Relaxed structures: La2GeI2

Hydrostatic pressure was applied to La2GeI2. The atoms and the lattice relaxed at each pressure.

La2GeI2 (R-3m), relaxed in LDA (CP2K):
{"group": "R-3m", "cell": {"a": 4.392, "c": 31.862}, "sites": [["Ge", "3a", 0, 0, 0], ["I", "6c", 0, 0, 0.2172], ["La", "6c", 0, 0, 0.3857]]}

La2GeI2 (R-3m), at 2 GPa, relaxed in rev-vdW-DF2 (VASP):
{"group": "R-3m", "cell": {"a": 4.381, "c": 31.356}, "sites": [["Ge", "3a", 0, 0, 0], ["I", "6c", 0, 0, 0.2146], ["La", "6c", 0, 0, 0.3868]]}

La2GeI2 (R-3m), at 2 GPa, relaxed in LDA (CP2K):
{"group": "R-3m", "cell": {"a": 4.326, "c": 30.956}, "sites": [["Ge", "3a", 0, 0, 0], ["I", "6c", 0, 0, 0.2141], ["La", "6c", 0, 0, 0.3872]]}

La2GeI2 (R-3m), at 4 GPa, relaxed in rev-vdW-DF2 (VASP):
{"group": "R-3m", "cell": {"a": 4.318, "c": 30.854}, "sites": [["Ge", "3a", 0, 0, 0], ["I", "6c", 0, 0, 0.2129], ["La", "6c", 0, 0, 0.3876]]}

La2GeI2 (R-3m), at 4 GPa, relaxed in LDA (CP2K):
{"group": "R-3m", "cell": {"a": 4.25, "c": 30.65}, "sites": [["Ge", "3a", 0, 0, 0], ["I", "6c", 0, 0, 0.2124], ["La", "6c", 0, 0, 0.3882]]}

La2GeI2 (R-3m), at 6 GPa, relaxed in rev-vdW-DF2 (VASP):
{"group": "R-3m", "cell": {"a": 4.261, "c": 30.528}, "sites": [["Ge", "3a", 0, 0, 0], ["I", "6c", 0, 0, 0.2118], ["La", "6c", 0, 0, 0.3882]]}

La2GeI2 (R-3m), at 6 GPa, relaxed in LDA (CP2K):
{"group": "R-3m", "cell": {"a": 4.164, "c": 30.658}, "sites": [["Ge", "3a", 0, 0, 0], ["I", "6c", 0, 0, 0.2111], ["La", "6c", 0, 0, 0.3891]]}

La2GeI2 (R-3m), at 8 GPa, relaxed in rev-vdW-DF2 (VASP):
{"group": "R-3m", "cell": {"a": 4.205, "c": 30.336}, "sites": [["Ge", "3a", 0, 0, 0], ["I", "6c", 0, 0, 0.211], ["La", "6c", 0, 0, 0.3887]]}

La2GeI2 (R-3m), at 8 GPa, relaxed in LDA (CP2K):
{"group": "R-3m", "cell": {"a": 4.114, "c": 30.481}, "sites": [["Ge", "3a", 0, 0, 0], ["I", "6c", 0, 0, 0.2103], ["La", "6c", 0, 0, 0.3894]]}
